Relaxed structures: TaCo2

In TaCo2, one Ta atom in 8 was replaced by Cr or La. All runs used one cell of 24 atoms, in which the atoms and the lattice relaxed.

Cr substituting for Ta in TaCo2 (Fd-3m), 1 in 8, spin-polarized, relaxed in r2SCAN:
{"group": "P-43m", "cell": {"a": 6.728}, "sites": [["Co", "4e", 0.1251, 0.1251, 0.8749], ["Co", "12i", 0.1258, 0.3753, 0.6247], ["Cr", "1b", 0.5, 0.5, 0.5], ["Ta", "3d", 0, 0, 0.5], ["Ta", "4e", 0.2569, 0.2569, 0.2569]]}

Cr substituting for Ta in TaCo2 (Fd-3m), 1 in 8, spin-polarized, relaxed in PBEsol:
{"group": "P-43m", "cell": {"a": 6.615}, "sites": [["Co", "4e", 0.1241, 0.1241, 0.8759], ["Co", "12i", 0.1257, 0.3742, 0.6258], ["Cr", "1b", 0.5, 0.5, 0.5], ["Ta", "3d", 0, 0, 0.5], ["Ta", "4e", 0.2605, 0.2605, 0.2605]]}

Cr substituting for Ta in TaCo2 (Fd-3m), 1 in 8, spin-polarized, relaxed in HSE06 (doubtful):
{"group": "P-43m", "cell": {"a": 6.85}, "sites": [["Co", "4e", 0.1275, 0.1275, 0.8725], ["Co", "12i", 0.1248, 0.3765, 0.6235], ["Cr", "1b", 0.5, 0.5, 0.5], ["Ta", "3d", 0, 0, 0.5], ["Ta", "4e", 0.2603, 0.2603, 0.2603]]}

La substituting for Ta in TaCo2 (Fd-3m), 1 in 8, spin-polarized, relaxed in r2SCAN:
{"group": "P-43m", "cell": {"a": 6.833}, "sites": [["Co", "4e", 0.1235, 0.1235, 0.8765], ["Co", "12i", 0.1166, 0.3702, 0.6298], ["La", "1b", 0.5, 0.5, 0.5], ["Ta", "3d", 0, 0, 0.5], ["Ta", "4e", 0.2377, 0.2377, 0.2377]]}

La substituting for Ta in TaCo2 (Fd-3m), 1 in 8, spin-polarized, relaxed in PBEsol:
{"group": "P-43m", "cell": {"a": 6.715}, "sites": [["Co", "4e", 0.1252, 0.1252, 0.8748], ["Co", "12i", 0.112, 0.3687, 0.6313], ["La", "1b", 0.5, 0.5, 0.5], ["Ta", "3d", 0, 0, 0.5], ["Ta", "4e", 0.2394, 0.2394, 0.2394]]}

La substituting for Ta in TaCo2 (Fd-3m), 1 in 8, spin-polarized, relaxed in HSE06 (doubtful):
{"group": "P-43m", "cell": {"a": 6.98}, "sites": [["Co", "4e", 0.1209, 0.1209, 0.8791], ["Co", "12i", 0.1102, 0.3687, 0.6313], ["La", "1b", 0.5, 0.5, 0.5], ["Ta", "3d", 0, 0, 0.5], ["Ta", "4e", 0.2303, 0.2303, 0.2303]]}
